Orthorhombic Hf4Zr2TiCrN4 from first principles

Hf4Zr2TiCrN4 was derived from Hf2ZrTiN2 (Amm2; itself made from Hf2N by substitution) by replacing 50% of the Ti by Cr in an ordered pattern.

The geometry is from r2SCAN (our DFT code, 500 eV cutoff) under symmetry constraints. Single-point runs followed with PBEsol+SOC (VASP). Values from the hybrid HSE06 (our DFT code) and PBEsol (our DFT code) follow a separate relaxation.

Computing times, on virtual CPUs of a shared AMD EPYC server
Method | k-points | One run
r2SCAN (our DFT code) | 7×7×7 | 2 min on 4 CPUs
PBEsol (our DFT code) | 7×7×7 | 3.9 min on 1 CPU
PBEsol+SOC (VASP) | 7×7×7 | not given
r2SCAN (our DFT code, second run) | 7×7×7 | 2.5 min on 2 CPUs
HISS (our DFT code) | 7×7×7 | 3.4 min on 16 CPUs
HSE06 (our DFT code) | 7×7×7 | 2.9 min on 16 CPUs
PBEsol+DMFT (w2dynamics) | 6×6×6 | not given
One run is the wall time to compute the 12-atom cell from scratch, at fixed geometry with those k-points, plus any analysis of its bands, orbitals and charges, which differs between methods. DMFT's k-points and times are for primitive cells, which can have fewer atoms, and one run covers its bands and all the iterations of its loop.

r2SCAN tends to overstate a metal's moments. HSE06 tends to make a metal's bands too wide and its moments too large, so a GGA is often nearer to measurement. The density of states is a broadened average over interpolated bands, and can be 20% or more from the value at the Fermi level itself. The spins were started parallel, and another order may lie lower.

Method | Formation energy (eV/atom) | Spin moment per atom (μB) | Volume per atom (Å³) | Density of states within 0.4 eV of E_F (states/eV per atom)
r2SCAN | −1.196 | 0.17 | 14.62 | 0.54
HSE06 | −1.122 | 0.19 | 14.66 | 0.38
PBEsol | −1.201 | 0.04 | 14.09 | 0.58
PBEsol+SOC | n/a | 0.09 | n/a | 0.60

It has no band gap in r2SCAN. It has none in HISS or HSE06 either. OFR2 in the program VASP has no result, as it failed a test of convergence. Dynamical mean-field theory (PBEsol+DMFT in w2dynamics; U = 5.7 eV and J = 0.7 eV on Cr d; U = 4.6 eV and J = 0.57 eV on Ti d; a static U of 6 eV on N p) describes the paramagnet at 600 K. Such results depend on U and J, and some true Mott insulators stay metals. The paramagnet is a metal whose quasiparticles are damped, so its mass enhancement is rough. It has a mass enhancement of 1.8 and unscreened d moments of up to 1.7 μB.

At 0 K, r2SCAN finds a vibration that is very soft or unstable.

The crystal is orthorhombic (Imm2). Its primitive cell in extended XYZ format, in Å:
12
Lattice="3.2061 -3.7546 3.6434 -3.2061 3.7546 3.6434 -3.2061 -3.7546 -3.6434" pbc="T T T"
N -3.193 -3.755 3.507
N -0.013 -3.755 3.507
N -1.603 -3.755 0.097
N -1.603 0 3.747
Cr -1.603 -3.755 2.147
Ti 1.603 -3.755 2.202
Zr -4.809 0 1.463
Zr -1.603 0 1.497
Hf 0.014 -1.553 3.656
Hf -0.014 -5.307 0.012
Hf -3.192 -2.202 0.012
Hf -0.014 -2.202 0.012